Relaxed structures: Pb2HfZrO6

In Pb2HfZrO6, every Hf atom was replaced by Ti, Nb or Sn. Each began in the structure of Pb2HfZrO6, and the atoms and the lattice relaxed within its symmetry.

Pb2TiZrO6 (P4/mmm), held on the lattice of Pb2HfZrO6, relaxed in PBEsol (VASP):
{"group": "P4/mmm", "cell": {"a": 4.125, "c": 8.252}, "sites": [["O", "2e", 0, 0.5, 0.5], ["O", "2f", 0, 0.5, 0], ["O", "2g", 0, 0, 0.2359], ["Pb", "2h", 0.5, 0.5, 0.2331], ["Ti", "1a", 0, 0, 0], ["Zr", "1b", 0, 0, 0.5]]}
